Relaxed structures: AlNbO4

Biaxial strain was applied to AlNbO4 in the (100) plane. Positive strain is tensile. Indices refer to the conventional cell of the ordered crystal (Cmmm). On the tetragonal axes of the simpler crystal in which Al and Nb aren't told apart, (100) is of the type {110}. The atoms and the rest of the lattice relaxed, so that the only stress is the imposed one.

AlNbO4 (Cmmm), relaxed in TM (VASP):
{"group": "Cmmm", "cell": {"a": 6.392, "b": 6.507, "c": 2.986}, "sites": [["Al", "2c", 0, 0.5, 0.5], ["Nb", "2a", 0, 0, 0], ["O", "4g", 0.1916, 0.5, 0], ["O", "4j", 0, 0.2028, 0.5]]}

AlNbO4 (Cmmm), -1% biaxial strain in the (100) plane, relaxed in HSE06 (VASP):
{"group": "Cmmm", "cell": {"a": 6.37, "b": 6.425, "c": 2.947}, "sites": [["Al", "2c", 0, 0.5, 0.5], ["Nb", "2a", 0, 0, 0], ["O", "4g", 0.193, 0.5, 0], ["O", "4j", 0, 0.2017, 0.5]]}

AlNbO4 (Cmmm), -1% biaxial strain in the (100) plane, relaxed in PBEsol (Quantum ESPRESSO):
{"group": "Cmmm", "cell": {"a": 6.4, "b": 6.456, "c": 2.947}, "sites": [["Al", "2c", 0, 0.5, 0.5], ["Nb", "2a", 0, 0, 0], ["O", "4g", 0.1929, 0.5, 0], ["O", "4j", 0, 0.2026, 0.5]]}

AlNbO4 (Cmmm), -1% biaxial strain in the (100) plane, relaxed in r2SCAN (VASP):
{"group": "Cmmm", "cell": {"a": 6.392, "b": 6.426, "c": 2.956}, "sites": [["Al", "2c", 0, 0.5, 0.5], ["Nb", "2a", 0, 0, 0], ["O", "4g", 0.1924, 0.5, 0], ["O", "4j", 0, 0.2035, 0.5]]}

AlNbO4 (Cmmm), -1% biaxial strain in the (100) plane, relaxed in TM (VASP):
{"group": "Cmmm", "cell": {"a": 6.405, "b": 6.442, "c": 2.956}, "sites": [["Al", "2c", 0, 0.5, 0.5], ["Nb", "2a", 0, 0, 0], ["O", "4g", 0.1923, 0.5, 0], ["O", "4j", 0, 0.2044, 0.5]]}

AlNbO4 (Cmmm), +1% biaxial strain in the (100) plane, relaxed in HSE06 (VASP):
{"group": "Cmmm", "cell": {"a": 6.344, "b": 6.555, "c": 3.006}, "sites": [["Al", "2c", 0, 0.5, 0.5], ["Nb", "2a", 0, 0, 0], ["O", "4g", 0.1917, 0.5, 0], ["O", "4j", 0, 0.1982, 0.5]]}

AlNbO4 (Cmmm), +1% biaxial strain in the (100) plane, relaxed in PBEsol (Quantum ESPRESSO):
{"group": "Cmmm", "cell": {"a": 6.373, "b": 6.586, "c": 3.007}, "sites": [["Al", "2c", 0, 0.5, 0.5], ["Nb", "2a", 0, 0, 0], ["O", "4g", 0.1915, 0.5, 0], ["O", "4j", 0, 0.1991, 0.5]]}

AlNbO4 (Cmmm), +1% biaxial strain in the (100) plane, relaxed in r2SCAN (VASP):
{"group": "Cmmm", "cell": {"a": 6.366, "b": 6.555, "c": 3.016}, "sites": [["Al", "2c", 0, 0.5, 0.5], ["Nb", "2a", 0, 0, 0], ["O", "4g", 0.1911, 0.5, 0], ["O", "4j", 0, 0.2002, 0.5]]}

AlNbO4 (Cmmm), +1% biaxial strain in the (100) plane, relaxed in TM (VASP):
{"group": "Cmmm", "cell": {"a": 6.379, "b": 6.572, "c": 3.016}, "sites": [["Al", "2c", 0, 0.5, 0.5], ["Nb", "2a", 0, 0, 0], ["O", "4g", 0.1909, 0.5, 0], ["O", "4j", 0, 0.2011, 0.5]]}

AlNbO4 (Cmmm), +2% biaxial strain in the (100) plane, relaxed in HSE06 (VASP):
{"group": "Cmmm", "cell": {"a": 6.332, "b": 6.62, "c": 3.036}, "sites": [["Al", "2c", 0, 0.5, 0.5], ["Nb", "2a", 0, 0, 0], ["O", "4g", 0.1911, 0.5, 0], ["O", "4j", 0, 0.1963, 0.5]]}

AlNbO4 (Cmmm), +2% biaxial strain in the (100) plane, relaxed in PBEsol (Quantum ESPRESSO):
{"group": "Cmmm", "cell": {"a": 6.361, "b": 6.651, "c": 3.036}, "sites": [["Al", "2c", 0, 0.5, 0.5], ["Nb", "2a", 0, 0, 0], ["O", "4g", 0.1908, 0.5, 0], ["O", "4j", 0, 0.1972, 0.5]]}

AlNbO4 (Cmmm), +2% biaxial strain in the (100) plane, relaxed in r2SCAN (VASP):
{"group": "Cmmm", "cell": {"a": 6.354, "b": 6.62, "c": 3.046}, "sites": [["Al", "2c", 0, 0.5, 0.5], ["Nb", "2a", 0, 0, 0], ["O", "4g", 0.1905, 0.5, 0], ["O", "4j", 0, 0.1985, 0.5]]}

AlNbO4 (Cmmm), +2% biaxial strain in the (100) plane, relaxed in TM (VASP):
{"group": "Cmmm", "cell": {"a": 6.367, "b": 6.637, "c": 3.046}, "sites": [["Al", "2c", 0, 0.5, 0.5], ["Nb", "2a", 0, 0, 0], ["O", "4g", 0.1903, 0.5, 0], ["O", "4j", 0, 0.1994, 0.5]]}

AlNbO4 (Cmmm), +2% biaxial strain in the (100) plane, other dimensions held, relaxed in HSE06 (VASP):
{"group": "Cmmm", "cell": {"a": 6.357, "b": 6.62, "c": 3.036}, "sites": [["Al", "2c", 0, 0.5, 0.5], ["Nb", "2a", 0, 0, 0], ["O", "4g", 0.1914, 0.5, 0], ["O", "4j", 0, 0.1963, 0.5]]}

AlNbO4 (Cmmm), +2% biaxial strain in the (100) plane, other dimensions held, relaxed in PBEsol (Quantum ESPRESSO):
{"group": "Cmmm", "cell": {"a": 6.386, "b": 6.651, "c": 3.036}, "sites": [["Al", "2c", 0, 0.5, 0.5], ["Nb", "2a", 0, 0, 0], ["O", "4g", 0.1911, 0.5, 0], ["O", "4j", 0, 0.1971, 0.5]]}

AlNbO4 (Cmmm), +2% biaxial strain in the (100) plane, other dimensions held, relaxed in r2SCAN (VASP):
{"group": "Cmmm", "cell": {"a": 6.378, "b": 6.62, "c": 3.046}, "sites": [["Al", "2c", 0, 0.5, 0.5], ["Nb", "2a", 0, 0, 0], ["O", "4g", 0.1908, 0.5, 0], ["O", "4j", 0, 0.1984, 0.5]]}

AlNbO4 (Cmmm), +2% biaxial strain in the (100) plane, other dimensions held, relaxed in TM (VASP):
{"group": "Cmmm", "cell": {"a": 6.392, "b": 6.637, "c": 3.046}, "sites": [["Al", "2c", 0, 0.5, 0.5], ["Nb", "2a", 0, 0, 0], ["O", "4g", 0.1906, 0.5, 0], ["O", "4j", 0, 0.1994, 0.5]]}
